Relaxed structures: WMoTe4

In a sheet of WMoTe4, one W atom in 6 was replaced by Cr, Nb or Ta. All runs used one cell of 36 atoms, in which the atoms and the in-plane lattice relaxed.

A sheet of WMoTe4, relaxed in r2SCAN:
36
Lattice="10.6872 6.1705 0 -10.6872 6.1705 0 0 0 16.6547" pbc="T T F"
Te -1.781 1.034 6.539
Te 1.781 1.034 6.539
Te -7.125 4.117 6.535
Te -3.562 4.117 6.535
Te 0 4.117 6.535
Te 3.562 4.117 6.535
Te 7.125 4.117 6.535
Te -5.344 7.205 6.539
Te -1.781 7.205 6.539
Te 1.781 7.205 6.539
Te 5.344 7.205 6.539
Te 0 10.287 6.535
W 0 -0.001 8.327
Mo -5.344 3.094 8.327
Mo -1.781 3.094 8.327
Mo 1.781 3.094 8.327
Mo 5.344 3.094 8.327
W -7.125 6.17 8.327
W -3.562 6.17 8.327
W 0 6.17 8.327
W 3.562 6.17 8.327
W 7.125 6.17 8.327
Mo -1.781 9.265 8.327
Mo 1.781 9.265 8.327
Te -1.781 1.034 10.116
Te 1.781 1.034 10.116
Te -7.125 4.117 10.119
Te -3.562 4.117 10.119
Te 0 4.117 10.119
Te 3.562 4.117 10.119
Te 7.125 4.117 10.119
Te -5.344 7.205 10.116
Te -1.781 7.205 10.116
Te 1.781 7.205 10.116
Te 5.344 7.205 10.116
Te 0 10.287 10.119

Cr substituting for W in a sheet of WMoTe4, 1 in 6, relaxed in r2SCAN:
36
Lattice="10.6712 6.1617 0 -10.6712 6.1617 0 0 0 16.6547" pbc="T T F"
Te -7.108 4.107 6.527
Te -3.555 4.109 6.53
Te 0 4.117 6.525
Te 3.555 4.109 6.53
Te 7.108 4.107 6.527
Te -5.338 7.194 6.534
Te -1.777 7.197 6.535
Te 1.777 7.197 6.535
Te 5.338 7.194 6.534
Te -1.73 1.003 6.595
Te 1.73 1.003 6.595
Te 0 10.333 6.59
Cr 0 -0.001 8.327
Mo -5.332 3.088 8.327
Mo -1.773 3.107 8.327
Mo 1.773 3.107 8.327
Mo 5.332 3.088 8.327
W -7.1 6.147 8.327
W 7.1 6.147 8.327
W -3.558 6.161 8.327
W 0 6.162 8.327
W 3.558 6.161 8.327
Mo -1.794 9.249 8.327
Mo 1.794 9.249 8.327
Te -1.73 1.003 10.06
Te 1.73 1.003 10.06
Te -7.108 4.107 10.128
Te -3.555 4.109 10.125
Te 0 4.117 10.129
Te 3.555 4.109 10.125
Te 7.108 4.107 10.128
Te -5.338 7.194 10.121
Te -1.777 7.197 10.12
Te 1.777 7.197 10.12
Te 5.338 7.194 10.121
Te 0 10.333 10.065

Cr substituting for W in a sheet of WMoTe4, 1 in 6, relaxed in PBEsol:
36
Lattice="10.4664 6.0433 0 -10.4664 6.0433 0 0 0 16.6547" pbc="T T F"
Te -6.969 4.023 6.511
Te -3.485 4.027 6.515
Te 0 4.038 6.509
Te 3.485 4.027 6.515
Te 6.969 4.023 6.511
Te -5.237 7.058 6.515
Te -1.743 7.063 6.516
Te 1.743 7.063 6.516
Te 5.237 7.058 6.515
Te -1.693 0.984 6.582
Te 1.693 0.984 6.582
Te 0 10.136 6.58
Cr 0 0.001 8.327
Mo -5.228 3.026 8.327
Mo -1.736 3.049 8.327
Mo 1.736 3.049 8.327
Mo 5.228 3.026 8.327
W -6.962 6.028 8.327
W -3.49 6.045 8.327
W 0 6.048 8.327
W 3.49 6.045 8.327
W 6.962 6.028 8.327
Mo -1.764 9.07 8.327
Mo 1.764 9.07 8.327
Te -1.693 0.984 10.073
Te 1.693 0.984 10.073
Te -6.969 4.023 10.144
Te -3.485 4.027 10.139
Te 0 4.038 10.146
Te 3.485 4.027 10.139
Te 6.969 4.023 10.144
Te -5.237 7.058 10.14
Te -1.743 7.063 10.138
Te 1.743 7.063 10.138
Te 5.237 7.058 10.14
Te 0 10.136 10.074

Nb substituting for W in a sheet of WMoTe4, 1 in 6, relaxed in r2SCAN:
36
Lattice="10.7126 6.1844 0 -10.7126 6.1844 0 0 0 16.6547" pbc="T T F"
Te -1.82 1.056 6.514
Te 1.82 1.056 6.514
Te -7.154 4.134 6.542
Te -3.583 4.132 6.531
Te 0 4.112 6.544
Te 3.583 4.132 6.531
Te 7.154 4.134 6.542
Te -5.346 7.228 6.539
Te -1.784 7.209 6.539
Te 1.784 7.209 6.539
Te 5.346 7.228 6.539
Te 0 10.271 6.504
Mo -5.364 3.109 8.327
Mo -1.81 3.112 8.327
Mo 1.81 3.112 8.327
Mo 5.364 3.109 8.327
W -7.126 6.195 8.327
W -3.571 6.181 8.327
W 0 6.173 8.327
W 3.571 6.181 8.327
W 7.126 6.195 8.327
Mo -1.78 9.267 8.327
Mo 1.78 9.267 8.327
Nb 0 12.362 8.327
Te -1.82 1.056 10.14
Te 1.82 1.056 10.14
Te -7.154 4.134 10.112
Te -3.583 4.132 10.124
Te 0 4.112 10.111
Te 3.583 4.132 10.124
Te 7.154 4.134 10.112
Te -5.346 7.228 10.116
Te -1.784 7.209 10.116
Te 1.784 7.209 10.116
Te 5.346 7.228 10.116
Te 0 10.271 10.151

Nb substituting for W in a sheet of WMoTe4, 1 in 6, relaxed in PBEsol:
36
Lattice="10.5097 6.0664 0 -10.5097 6.0664 0 0 0 16.6547" pbc="T T F"
Te -1.781 1.036 6.499
Te 1.781 1.036 6.499
Te -3.514 4.05 6.518
Te 0 4.03 6.53
Te 3.514 4.05 6.518
Te -7.019 4.052 6.529
Te 7.019 4.052 6.529
Te -5.245 7.093 6.521
Te -1.751 7.075 6.521
Te 1.751 7.075 6.521
Te 5.245 7.093 6.521
Te 0 10.076 6.493
Mo -5.262 3.047 8.327
Mo -1.775 3.048 8.327
Mo 1.775 3.048 8.327
Mo 5.262 3.047 8.327
W -6.993 6.08 8.327
W -3.503 6.065 8.327
W 0 6.058 8.327
W 3.503 6.065 8.327
W 6.993 6.08 8.327
Mo -1.745 9.089 8.327
Mo 1.745 9.089 8.327
Nb 0 12.128 8.327
Te -3.514 4.05 10.137
Te 0 4.03 10.124
Te 3.514 4.05 10.137
Te -7.019 4.052 10.126
Te 7.019 4.052 10.126
Te -5.245 7.093 10.134
Te -1.751 7.075 10.134
Te 1.751 7.075 10.134
Te 5.245 7.093 10.134
Te -1.781 1.036 10.156
Te 1.781 1.036 10.156
Te 0 10.076 10.162

Ta substituting for W in a sheet of WMoTe4, 1 in 6, relaxed in r2SCAN:
36
Lattice="10.7127 6.1846 0 -10.7127 6.1846 0 0 0 16.6547" pbc="T T F"
Te -1.817 1.055 6.521
Te 1.817 1.055 6.521
Te -7.15 4.131 6.539
Te -3.582 4.133 6.53
Te 0 4.117 6.542
Te 3.582 4.133 6.53
Te 7.15 4.131 6.539
Te -5.347 7.227 6.539
Te -1.786 7.21 6.539
Te 1.786 7.21 6.539
Te 5.347 7.227 6.539
Te 0 10.275 6.51
Mo -5.362 3.108 8.327
Mo -1.808 3.119 8.327
Mo 1.808 3.119 8.327
Mo 5.362 3.108 8.327
W -7.121 6.189 8.327
W -3.571 6.181 8.327
W 0 6.176 8.327
W 3.571 6.181 8.327
W 7.121 6.189 8.327
Mo -1.788 9.267 8.327
Mo 1.788 9.267 8.327
Ta 0 12.361 8.327
Te -1.817 1.055 10.134
Te 1.817 1.055 10.134
Te -7.15 4.131 10.115
Te -3.582 4.133 10.125
Te 0 4.117 10.113
Te 3.582 4.133 10.125
Te 7.15 4.131 10.115
Te -5.347 7.227 10.116
Te -1.786 7.21 10.116
Te 1.786 7.21 10.116
Te 5.347 7.227 10.116
Te 0 10.275 10.145

Ta substituting for W in a sheet of WMoTe4, 1 in 6, relaxed in PBEsol:
36
Lattice="10.5108 6.0673 0 -10.5108 6.0673 0 0 0 16.6547" pbc="T T F"
Te -1.782 1.037 6.504
Te 1.782 1.037 6.504
Te 0 4.035 6.529
Te -7.016 4.05 6.527
Te -3.514 4.051 6.517
Te 3.514 4.051 6.517
Te 7.016 4.05 6.527
Te -5.246 7.093 6.521
Te -1.752 7.077 6.521
Te 1.752 7.077 6.521
Te 5.246 7.093 6.521
Te 0 10.077 6.496
Mo -5.261 3.047 8.327
Mo 5.261 3.047 8.327
Mo -1.773 3.055 8.327
Mo 1.773 3.055 8.327
W -6.989 6.075 8.327
W -3.504 6.066 8.327
W 0 6.061 8.327
W 3.504 6.066 8.327
W 6.989 6.075 8.327
Mo -1.751 9.09 8.327
Mo 1.751 9.09 8.327
Ta 0 12.128 8.327
Te 0 4.035 10.126
Te -7.016 4.05 10.128
Te -3.514 4.051 10.138
Te 3.514 4.051 10.138
Te 7.016 4.05 10.128
Te -5.246 7.093 10.134
Te -1.752 7.077 10.134
Te 1.752 7.077 10.134
Te 5.246 7.093 10.134
Te -1.782 1.037 10.151
Te 1.782 1.037 10.151
Te 0 10.077 10.158
